Crystal record: Co3RuSi8 (Pmmm)

This crystal was derived from Co3NiSi8 (Pmmm; itself made from CoSi2 by substitution) by replacing Ni by Ru.

Structure relaxed by PBEsol in the program VASP. Relaxed separately: the machine-learned potential PET-OMat-S.

Computing times, on virtual CPUs of a shared server
Method | k-points | One run
PBEsol (VASP) | 8×6×4 | 2.2 min on 4 CPUs
PET-OMat-S | n/a | under 1 s on 1 CPU
One run is the wall time to compute the 12-atom cell from scratch, at fixed geometry with those k-points, plus any analysis of its bands, orbitals and charges, which differs between methods.

A machine-learned potential finds that this structure, once disturbed, distorts and gains at least 36 meV per atom. The density of states is a broadened average over interpolated bands, and can be 20% or more from the value at the Fermi level itself. The properties listed below are for a state with no moment on Co.

The crystal is orthorhombic (Pmmm). Its primitive cell in extended XYZ format, in Å:
12
Lattice="3.7729 0 0 0 5.5227 0 0 0 7.5255" pbc="T T T"
Si 1.886 1.316 5.572
Si 1.886 4.207 5.572
Si 0 4.113 3.763
Si 0 1.41 3.763
Si 1.886 1.316 1.954
Si 1.886 4.207 1.954
Si 0 4.271 0
Si 0 1.252 0
Co 0 0 5.587
Co 1.886 2.761 3.763
Co 0 0 1.938
Ru 1.886 2.761 0

Method | Formation energy (eV/atom) | Volume per atom (Å³) | Bulk modulus (GPa) | Density of states within 0.4 eV of E_F (states/eV per atom)
PBEsol | −0.510 | 13.07 | n/a | 0.42
PET-OMat-S | −0.387 | 13.58 | 165 | n/a

It has no band gap in PBEsol, and the states at the Fermi level are mainly Co d and Si p.

At 0 K, PET-OMat-S finds it unstable, with imaginary vibration in a supercell of 48 atoms (down to 136i cm⁻¹).